Relaxed structures from a DFT study of P on Se's site in GeSe2 (I-42d)

They can include metastable forms and reference structures, such as a clean host or a free molecule. Learned potentials proposed many of the starting structures, and made any amorphous part.

A periodic cell (Ge16PSe31, atomic moments summing to 0.5 μB), relaxed in r2SCAN+rVV10:
48
Lattice="-11.5864 0 0 0 -11.5864 0 -5.7932 -5.7932 9.6418" pbc="T T T"
Ge -11.542 -11.521 0.011
Ge -11.582 -5.786 0.025
Ge -5.782 -5.807 0.005
P -10.089 -10.151 1.22
Se -4.351 -10.153 1.209
Se -7.217 -7.253 1.218
Se -1.413 -7.251 1.222
Se -4.342 -4.362 1.21
Se -10.13 -4.343 1.219
Se -7.218 -1.462 1.183
Se -1.409 -1.415 1.185
Ge -11.538 -8.729 2.38
Ge -5.786 -8.708 2.421
Ge -11.565 -2.864 2.394
Ge -5.768 -2.888 2.398
Se -10.129 -12.996 3.6
Se -4.32 -13.033 3.6
Se -13.015 -10.146 3.597
Se -7.246 -10.13 3.63
Se -4.338 -7.278 3.638
Se -10.152 -7.245 3.632
Se -12.993 -4.312 3.612
Se -7.233 -4.308 3.603
Ge -8.673 -14.448 4.804
Ge -14.459 -8.719 4.824
Ge -8.688 -8.667 4.825
Ge -14.472 -2.897 4.809
Se -13.033 -13.059 6.042
Se -7.234 -13.033 6.039
Se -4.321 -10.169 6.032
Se -10.119 -10.14 6.024
Se -13.023 -7.267 6.023
Se -7.225 -7.251 6.035
Se -10.104 -4.353 5.986
Se -4.315 -4.371 5.992
Ge -14.465 -11.605 7.245
Ge -8.673 -11.572 7.236
Ge -14.47 -5.814 7.217
Ge -8.655 -5.772 7.218
Se -13.032 -15.94 8.418
Se -7.231 -15.906 8.431
Se -10.112 -13.021 8.44
Se -13.022 -10.157 8.446
Se -7.211 -10.137 8.437
Se -15.946 -7.217 8.412
Se -10.113 -7.207 8.423
Se -15.933 -13.033 8.465
Ge -11.581 -5.79 9.629
